Relaxed structures: In2GaAl2As5

Films of In2GaAl2As5 with (010) faces were cut to different thicknesses. Each has the bulk's composition, and bare surfaces. Indices refer to the conventional cell of the ordered crystal (Imm2). On the tetragonal axes of the simpler crystal in which Al and Ga aren't told apart, (010) is of the type {100}. The in-plane lattice was held at the bulk's, and all atoms relaxed.

In2GaAl2As5 (Imm2), relaxed in HSE06:
{"group": "Imm2", "cell": {"a": 4.132, "b": 4.135, "c": 29.283}, "sites": [["Al", "2b", 0, 0.5, 0.2001], ["Al", "2b", 0, 0.5, 0.4026], ["As", "2a", 0, 0, 0.1536], ["As", "2a", 0, 0, 0.3562], ["As", "2a", 0, 0, 0.5441], ["As", "2a", 0, 0, 0.7466], ["As", "2a", 0, 0, 0.9496], ["Ga", "2b", 0, 0.5, 0.9971], ["In", "2b", 0, 0.5, 0.5987], ["In", "2b", 0, 0.5, 0.8014]]}

In2GaAl2As5 (Imm2), relaxed in r2SCAN+D4:
{"group": "Imm2", "cell": {"a": 4.113, "b": 4.117, "c": 29.168}, "sites": [["Al", "2a", 0, 0, 0.2], ["Al", "2a", 0, 0, 0.4028], ["As", "2b", 0, 0.5, 0.1537], ["As", "2b", 0, 0.5, 0.3565], ["As", "2b", 0, 0.5, 0.5438], ["As", "2b", 0, 0.5, 0.7465], ["As", "2b", 0, 0.5, 0.9497], ["Ga", "2a", 0, 0, 0.997], ["In", "2a", 0, 0, 0.5986], ["In", "2a", 0, 0, 0.8014]]}

The (010) surface of In2GaAl2As5 (Imm2), 4.1 Å film, relaxed in HSE06:
20
Lattice="4.1328 0 0 0 29.3016 0 0 0 15.0634" pbc="T T F"
As 0 4.302 5.871
As 0 10.283 6.097
As 0 27.488 6.255
As 0 15.8 6.526
As 0 21.594 6.559
In 2.066 3.164 6.925
In 2.066 9.086 7.083
Al 2.066 26.62 7.268
Ga 2.066 14.792 7.43
Al 0 6.053 7.505
Ga 0 0.141 7.634
Al 2.066 20.703 7.558
Al 0 11.969 7.796
In 0 23.737 7.981
In 0 17.814 8.138
As 2.066 1.149 8.537
As 2.066 6.943 8.505
As 2.066 12.838 8.809
As 2.066 24.934 8.967
As 2.066 18.953 9.192

The (010) surface of In2GaAl2As5 (Imm2), 4.1 Å film, relaxed in PBEsol:
20
Lattice="4.1227 0 0 0 29.1527 0 0 0 15.0634" pbc="T T F"
As 0 4.276 5.905
As 0 10.25 6.081
As 0 27.325 6.193
As 0 15.665 6.532
As 0 21.516 6.527
In 2.061 3.143 6.971
In 2.061 9.072 7.102
Al 2.061 26.491 7.253
Al 0 6.05 7.522
Ga 2.061 14.689 7.476
Al 2.061 20.626 7.541
Ga 0 0.113 7.588
Al 0 11.915 7.81
In 0 23.648 7.962
In 0 17.719 8.092
As 2.061 1.088 8.531
As 2.061 6.939 8.537
As 2.061 12.748 8.87
As 2.061 24.827 8.983
As 2.061 18.852 9.159

The (010) surface of In2GaAl2As5 (Imm2), 4.1 Å film, relaxed in r2SCAN:
20
Lattice="4.1264 0 0 0 29.2698 0 0 0 15.0634" pbc="T T F"
As 0 4.296 5.874
As 0 10.279 6.107
As 0 27.467 6.255
As 0 15.774 6.525
As 0 21.565 6.56
In 2.063 3.155 6.929
In 2.063 9.079 7.092
Al 2.063 26.596 7.258
Ga 2.063 14.777 7.431
Al 0 6.043 7.506
Ga 0 0.142 7.632
Al 2.063 20.678 7.557
Al 0 11.961 7.805
In 0 23.714 7.972
In 0 17.79 8.135
As 2.063 1.139 8.539
As 2.063 6.93 8.503
As 2.063 12.832 8.808
As 2.063 24.914 8.957
As 2.063 18.931 9.19

The (010) surface of In2GaAl2As5 (Imm2), 4.1 Å film, relaxed in r2SCAN+D4:
20
Lattice="4.1133 0 0 0 29.1599 0 0 0 15.0634" pbc="T T F"
As 0 4.279 5.861
As 0 10.246 6.091
As 0 27.364 6.253
As 0 15.718 6.513
As 0 21.484 6.56
In 2.057 3.14 6.926
In 2.057 9.044 7.082
Al 2.057 26.497 7.265
Ga 2.057 14.72 7.423
Al 0 6.018 7.501
Ga 0 0.14 7.64
Al 2.057 20.598 7.562
Al 0 11.917 7.799
In 0 23.624 7.982
In 0 17.72 8.138
As 2.057 6.904 8.503
As 2.057 1.138 8.55
As 2.057 12.784 8.81
As 2.057 24.826 8.972
As 2.057 18.859 9.202

The (010) surface of In2GaAl2As5 (Imm2), 6.2 Å film, relaxed in HSE06:
30
Lattice="4.1328 0 0 0 29.3016 0 0 0 17.1269" pbc="T T F"
As 0 15.98 6.214
As 0 21.864 6.208
As 0 4.538 6.299
As 0 10.502 6.299
As 0 27.804 6.322
In 2.066 3.098 6.85
In 2.066 9.063 6.857
Ga 2.066 14.814 6.888
Al 2.066 20.721 6.879
Al 2.066 26.625 6.912
As 2.066 1.082 8.563
Al 0 5.615 8.563
As 2.066 7.041 8.563
Al 0 11.575 8.563
As 2.066 13.008 8.563
In 0 17.288 8.563
As 2.066 18.945 8.563
In 0 23.165 8.563
As 2.066 24.818 8.563
Ga 0 28.946 8.563
Ga 2.066 14.814 10.238
Al 2.066 20.721 10.248
Al 2.066 26.625 10.215
In 2.066 3.098 10.277
In 2.066 9.063 10.27
As 0 4.538 10.828
As 0 10.502 10.828
As 0 27.804 10.805
As 0 15.98 10.913
As 0 21.864 10.919

The (010) surface of In2GaAl2As5 (Imm2), 6.2 Å film, relaxed in PBEsol:
30
Lattice="4.1227 0 0 0 29.1527 0 0 0 17.1269" pbc="T T F"
As 0 15.905 6.206
As 0 21.763 6.198
As 0 4.523 6.289
As 0 10.464 6.289
As 0 27.68 6.315
In 2.061 3.086 6.871
In 2.061 9.03 6.878
Ga 2.061 14.749 6.902
Al 2.061 20.619 6.895
Al 2.061 26.496 6.926
As 2.061 1.058 8.563
Al 0 5.566 8.563
As 2.061 6.994 8.563
Al 0 11.503 8.563
As 2.061 12.939 8.563
In 0 17.168 8.563
As 2.061 18.827 8.563
In 0 23.019 8.563
As 2.061 24.675 8.563
Ga 0 28.774 8.563
In 2.061 9.03 10.249
Ga 2.061 14.749 10.225
Al 2.061 20.619 10.232
Al 2.061 26.496 10.201
In 2.061 3.086 10.256
As 0 4.523 10.838
As 0 10.464 10.838
As 0 27.68 10.812
As 0 15.905 10.921
As 0 21.763 10.929

The (010) surface of In2GaAl2As5 (Imm2), 6.2 Å film, relaxed in r2SCAN:
30
Lattice="4.1264 0 0 0 29.2698 0 0 0 17.1269" pbc="T T F"
As 0 15.961 6.211
As 0 21.833 6.206
As 0 4.533 6.301
As 0 10.505 6.301
As 0 27.768 6.323
In 2.063 3.088 6.849
In 2.063 9.062 6.857
Ga 2.063 14.805 6.887
Al 2.063 20.693 6.871
Al 2.063 26.59 6.903
As 2.063 1.067 8.563
Al 0 5.611 8.563
As 2.063 7.034 8.563
Al 0 11.578 8.563
As 2.063 13.009 8.563
In 0 17.264 8.563
As 2.063 18.927 8.563
In 0 23.134 8.563
As 2.063 24.794 8.563
Ga 0 28.903 8.563
Ga 2.063 14.805 10.24
Al 2.063 26.59 10.223
In 2.063 3.088 10.277
In 2.063 9.062 10.27
Al 2.063 20.693 10.255
As 0 4.533 10.826
As 0 10.505 10.826
As 0 27.768 10.803
As 0 15.961 10.916
As 0 21.833 10.921

The (010) surface of In2GaAl2As5 (Imm2), 6.2 Å film, relaxed in r2SCAN+D4:
30
Lattice="4.1133 0 0 0 29.1599 0 0 0 17.1269" pbc="T T F"
As 0 15.907 6.208
As 0 21.754 6.203
As 0 4.52 6.3
As 0 10.475 6.3
As 0 27.666 6.322
In 2.057 3.072 6.849
In 2.057 9.029 6.857
Ga 2.057 14.75 6.885
Al 2.057 20.612 6.869
Al 2.057 26.485 6.902
As 2.057 1.06 8.563
Al 0 5.587 8.563
As 2.057 7.008 8.563
Al 0 11.536 8.563
As 2.057 12.964 8.563
In 0 17.194 8.563
As 2.057 18.855 8.563
In 0 23.039 8.563
As 2.057 24.697 8.563
Ga 0 28.788 8.563
Ga 2.057 14.75 10.242
Al 2.057 26.485 10.225
In 2.057 3.072 10.278
In 2.057 9.029 10.27
Al 2.057 20.612 10.258
As 0 4.52 10.827
As 0 10.475 10.827
As 0 27.666 10.805
As 0 15.907 10.919
As 0 21.754 10.924

The (010) surface of In2GaAl2As5 (Imm2), 8.3 Å film, relaxed in HSE06:
40
Lattice="4.1328 0 0 0 29.3016 0 0 0 19.1903" pbc="T T F"
As 0 4.537 6.155
As 0 10.562 6.238
As 0 15.986 6.258
As 0 21.822 6.265
As 0 27.756 6.306
In 2.066 3.174 6.881
In 2.066 9.179 6.933
Ga 2.066 14.874 7.035
Al 2.066 26.662 7.048
Al 2.066 20.759 7.073
Al 0 5.718 8.31
Al 0 11.673 8.43
Ga 0 29.065 8.404
As 2.066 1.16 8.519
As 2.066 7.099 8.489
In 0 17.399 8.5
In 0 23.274 8.482
As 2.066 13.062 8.664
As 2.066 24.89 8.7
As 2.066 19.014 8.763
As 0 4.363 10.427
As 0 10.239 10.49
As 0 27.713 10.527
In 2.066 2.748 10.691
In 2.066 8.624 10.708
As 0 15.811 10.671
As 0 21.75 10.701
Ga 2.066 14.415 10.786
Al 2.066 26.324 10.76
Al 2.066 20.369 10.88
Al 0 6.108 12.117
Al 0 12.011 12.142
Ga 0 0.224 12.156
In 0 17.825 12.309
In 0 23.83 12.257
As 2.066 1.335 12.932
As 2.066 7.171 12.925
As 2.066 13.106 12.885
As 2.066 19.187 13.035
As 2.066 25.213 12.952

The (010) surface of In2GaAl2As5 (Imm2), 8.3 Å film, relaxed in PBEsol:
40
Lattice="4.1227 0 0 0 29.1527 0 0 0 19.1903" pbc="T T F"
As 0 4.513 6.164
As 0 10.497 6.228
As 0 15.901 6.237
As 0 21.738 6.242
As 0 27.648 6.31
In 2.061 3.162 6.928
In 2.061 9.129 6.97
Ga 2.061 14.805 7.039
Al 2.061 20.677 7.075
Al 2.061 26.554 7.076
Al 0 5.669 8.329
Al 0 11.602 8.421
Ga 0 28.91 8.425
As 2.061 7.046 8.516
In 0 17.298 8.48
In 0 23.152 8.475
As 2.061 1.143 8.55
As 2.061 12.988 8.657
As 2.061 18.909 8.744
As 2.061 24.762 8.707
As 0 4.333 10.447
As 0 10.185 10.483
As 0 27.565 10.533
As 0 15.719 10.64
In 2.061 2.722 10.71
In 2.061 8.576 10.716
As 0 21.623 10.675
Ga 2.061 14.334 10.765
Al 2.061 26.178 10.769
Al 2.061 20.246 10.861
Al 0 6.101 12.115
Al 0 11.977 12.115
Ga 0 0.228 12.151
In 0 23.706 12.22
In 0 17.738 12.262
As 2.061 7.162 12.948
As 2.061 13.071 12.88
As 2.061 1.324 12.953
As 2.061 19.089 13.026
As 2.061 25.073 12.962

The (010) surface of In2GaAl2As5 (Imm2), 8.3 Å film, relaxed in r2SCAN:
40
Lattice="4.1264 0 0 0 29.2698 0 0 0 19.1903" pbc="T T F"
As 0 4.534 6.163
As 0 10.556 6.24
As 0 15.962 6.253
As 0 21.802 6.263
As 0 27.734 6.315
In 2.063 3.163 6.88
In 2.063 9.166 6.928
Ga 2.063 14.858 7.028
Al 2.063 26.634 7.039
Al 2.063 20.736 7.058
Al 0 5.708 8.319
Al 0 11.665 8.43
Ga 0 29.03 8.415
As 2.063 1.152 8.522
As 2.063 7.087 8.489
In 0 17.375 8.496
In 0 23.251 8.484
As 2.063 13.052 8.655
As 2.063 24.872 8.696
As 2.063 18.997 8.75
As 0 4.362 10.44
As 0 10.237 10.494
As 0 27.687 10.536
In 2.063 2.74 10.694
In 2.063 8.616 10.707
As 0 15.787 10.668
As 0 21.722 10.701
Ga 2.063 14.396 10.775
Al 2.063 26.3 10.76
Al 2.063 20.343 10.871
Al 0 6.101 12.132
Ga 0 0.223 12.162
Al 0 11.999 12.151
In 0 17.798 12.31
In 0 23.801 12.262
As 2.063 1.327 12.937
As 2.063 7.167 12.928
As 2.063 13.099 12.876
As 2.063 19.169 13.027
As 2.063 25.191 12.951

The (010) surface of In2GaAl2As5 (Imm2), 8.3 Å film, relaxed in r2SCAN+D4:
40
Lattice="4.1133 0 0 0 29.1599 0 0 0 19.1903" pbc="T T F"
As 0 4.522 6.146
As 0 10.537 6.239
As 0 15.91 6.267
As 0 21.712 6.272
As 0 27.621 6.304
In 2.057 3.151 6.869
In 2.057 9.144 6.928
Ga 2.057 14.806 7.045
Al 2.057 26.524 7.036
Al 2.057 20.649 7.074
Al 0 5.688 8.302
Al 0 11.625 8.435
Ga 0 28.916 8.4
As 2.057 1.144 8.508
As 2.057 7.064 8.479
In 0 17.305 8.515
In 0 23.156 8.491
As 2.057 13.007 8.67
As 2.057 24.775 8.702
As 2.057 18.924 8.775
As 0 4.344 10.415
As 0 10.195 10.488
As 0 27.587 10.52
In 2.057 2.726 10.675
In 2.057 8.576 10.699
As 0 15.724 10.682
As 0 21.644 10.711
Ga 2.057 14.336 10.79
Al 2.057 26.205 10.755
Al 2.057 20.268 10.889
Ga 0 0.226 12.145
Al 0 6.069 12.116
Al 0 11.944 12.154
In 0 17.731 12.322
In 0 23.724 12.263
As 2.057 1.33 12.924
As 2.057 7.132 12.918
As 2.057 13.041 12.886
As 2.057 19.102 13.045
As 2.057 25.117 12.951
